Relaxed structures: AuAg7

In AuAg7, one Ag atom in 28 (next to 12 Ag) was replaced by Mg or Pt. All runs used one cell of 32 atoms, in which the atoms and the lattice relaxed.

AuAg7 (Fm-3m), relaxed in r2SCAN (our DFT code):
{"group": "Fm-3m", "cell": {"a": 8.211}, "sites": [["Ag", "4a", 0, 0, 0], ["Ag", "24d", 0, 0.25, 0.25], ["Au", "4b", 0, 0, 0.5]]}

AuAg7 (Fm-3m), relaxed in PBEsol (our DFT code):
{"group": "Fm-3m", "cell": {"a": 8.115}, "sites": [["Ag", "4a", 0, 0, 0], ["Ag", "24d", 0, 0.25, 0.25], ["Au", "4b", 0, 0, 0.5]]}

AuAg7 (Fm-3m), relaxed in mBEEF (VASP):
{"group": "Fm-3m", "cell": {"a": 8.219}, "sites": [["Ag", "4a", 0, 0, 0], ["Ag", "24d", 0, 0.25, 0.25], ["Au", "4b", 0, 0, 0.5]]}

AuAg7 (Fm-3m), relaxed in r2SCAN+SOC (our DFT code):
{"group": "Fm-3m", "cell": {"a": 8.204}, "sites": [["Ag", "4a", 0, 0, 0], ["Ag", "24d", 0, 0.25, 0.25], ["Au", "4b", 0, 0, 0.5]]}

AuAg7 (Fm-3m), relaxed in HSE06 (our DFT code):
{"group": "Fm-3m", "cell": {"a": 8.269}, "sites": [["Ag", "4a", 0, 0, 0], ["Ag", "24d", 0, 0.25, 0.25], ["Au", "4b", 0, 0, 0.5]]}

AuAg7 (Fm-3m), relaxed in HSEsol (our DFT code):
{"group": "Fm-3m", "cell": {"a": 8.142}, "sites": [["Ag", "4a", 0, 0, 0], ["Ag", "24d", 0, 0.25, 0.25], ["Au", "4b", 0, 0, 0.5]]}

Mg substituting for Ag (next to 12 Ag) in AuAg7 (Fm-3m), 1 in 28, relaxed in r2SCAN (our DFT code):
{"group": "Pm-3m", "cell": {"a": 8.215}, "sites": [["Ag", "3c", 0, 0.5, 0.5], ["Ag", "12i", 0, 0.25, 0.25], ["Ag", "12j", 0.2502, 0.2502, 0.5], ["Au", "1b", 0.5, 0.5, 0.5], ["Au", "3d", 0, 0, 0.5], ["Mg", "1a", 0, 0, 0]]}

Mg substituting for Ag (next to 12 Ag) in AuAg7 (Fm-3m), 1 in 28, relaxed in PBEsol (our DFT code):
{"group": "Pm-3m", "cell": {"a": 8.122}, "sites": [["Ag", "3c", 0, 0.5, 0.5], ["Ag", "12i", 0, 0.2502, 0.2502], ["Ag", "12j", 0.2503, 0.2503, 0.5], ["Au", "1b", 0.5, 0.5, 0.5], ["Au", "3d", 0, 0, 0.5], ["Mg", "1a", 0, 0, 0]]}

Mg substituting for Ag (next to 12 Ag) in AuAg7 (Fm-3m), 1 in 28, relaxed in mBEEF (VASP):
{"group": "Pm-3m", "cell": {"a": 8.218}, "sites": [["Ag", "3c", 0, 0.5, 0.5], ["Ag", "12i", 0, 0.2492, 0.2492], ["Ag", "12j", 0.2502, 0.2502, 0.5], ["Au", "1b", 0.5, 0.5, 0.5], ["Au", "3d", 0, 0, 0.5], ["Mg", "1a", 0, 0, 0]]}

Mg substituting for Ag (next to 12 Ag) in AuAg7 (Fm-3m), 1 in 28, relaxed in r2SCAN+SOC (our DFT code):
{"group": "Pm-3m", "cell": {"a": 8.208}, "sites": [["Ag", "3c", 0, 0.5, 0.5], ["Ag", "12i", 0, 0.25, 0.25], ["Ag", "12j", 0.2503, 0.2503, 0.5], ["Au", "1b", 0.5, 0.5, 0.5], ["Au", "3d", 0, 0, 0.5], ["Mg", "1a", 0, 0, 0]]}

Mg substituting for Ag (next to 12 Ag) in AuAg7 (Fm-3m), 1 in 28, relaxed in HSE06 (our DFT code):
{"group": "Pm-3m", "cell": {"a": 8.273}, "sites": [["Ag", "3c", 0, 0.5, 0.5], ["Ag", "12i", 0, 0.25, 0.25], ["Ag", "12j", 0.2503, 0.2503, 0.5], ["Au", "1b", 0.5, 0.5, 0.5], ["Au", "3d", 0, 0, 0.5], ["Mg", "1a", 0, 0, 0]]}

Pt substituting for Ag (next to 12 Ag) in AuAg7 (Fm-3m), 1 in 28, relaxed in r2SCAN (our DFT code):
{"group": "Pm-3m", "cell": {"a": 8.196}, "sites": [["Ag", "3c", 0, 0.5, 0.5], ["Ag", "12i", 0, 0.2485, 0.2485], ["Ag", "12j", 0.2496, 0.2496, 0.5], ["Au", "1b", 0.5, 0.5, 0.5], ["Au", "3d", 0, 0, 0.5], ["Pt", "1a", 0, 0, 0]]}

Pt substituting for Ag (next to 12 Ag) in AuAg7 (Fm-3m), 1 in 28, relaxed in PBEsol (our DFT code):
{"group": "Pm-3m", "cell": {"a": 8.101}, "sites": [["Ag", "3c", 0, 0.5, 0.5], ["Ag", "12i", 0, 0.2486, 0.2486], ["Ag", "12j", 0.2497, 0.2497, 0.5], ["Au", "1b", 0.5, 0.5, 0.5], ["Au", "3d", 0, 0, 0.5], ["Pt", "1a", 0, 0, 0]]}

Pt substituting for Ag (next to 12 Ag) in AuAg7 (Fm-3m), 1 in 28, relaxed in mBEEF (VASP):
{"group": "Pm-3m", "cell": {"a": 8.198}, "sites": [["Ag", "3c", 0, 0.5, 0.5], ["Ag", "12i", 0, 0.2475, 0.2475], ["Ag", "12j", 0.2494, 0.2494, 0.5], ["Au", "1b", 0.5, 0.5, 0.5], ["Au", "3d", 0, 0, 0.5], ["Pt", "1a", 0, 0, 0]]}

Pt substituting for Ag (next to 12 Ag) in AuAg7 (Fm-3m), 1 in 28, relaxed in r2SCAN+SOC (our DFT code):
{"group": "Pm-3m", "cell": {"a": 8.189}, "sites": [["Ag", "3c", 0, 0.5, 0.5], ["Ag", "12i", 0, 0.2484, 0.2484], ["Ag", "12j", 0.2496, 0.2496, 0.5], ["Au", "1b", 0.5, 0.5, 0.5], ["Au", "3d", 0, 0, 0.5], ["Pt", "1a", 0, 0, 0]]}

Pt substituting for Ag (next to 12 Ag) in AuAg7 (Fm-3m), 1 in 28, relaxed in HSE06 (our DFT code):
{"group": "Pm-3m", "cell": {"a": 8.25}, "sites": [["Ag", "3c", 0, 0.5, 0.5], ["Ag", "12i", 0, 0.2479, 0.2479], ["Ag", "12j", 0.2495, 0.2495, 0.5], ["Au", "1b", 0.5, 0.5, 0.5], ["Au", "3d", 0, 0, 0.5], ["Pt", "1a", 0, 0, 0]]}

Pt substituting for Ag (next to 12 Ag) in AuAg7 (Fm-3m), 1 in 28, relaxed in HSEsol (our DFT code):
{"group": "Pm-3m", "cell": {"a": 8.124}, "sites": [["Ag", "3c", 0, 0.5, 0.5], ["Ag", "12i", 0, 0.2483, 0.2483], ["Ag", "12j", 0.2496, 0.2496, 0.5], ["Au", "1b", 0.5, 0.5, 0.5], ["Au", "3d", 0, 0, 0.5], ["Pt", "1a", 0, 0, 0]]}
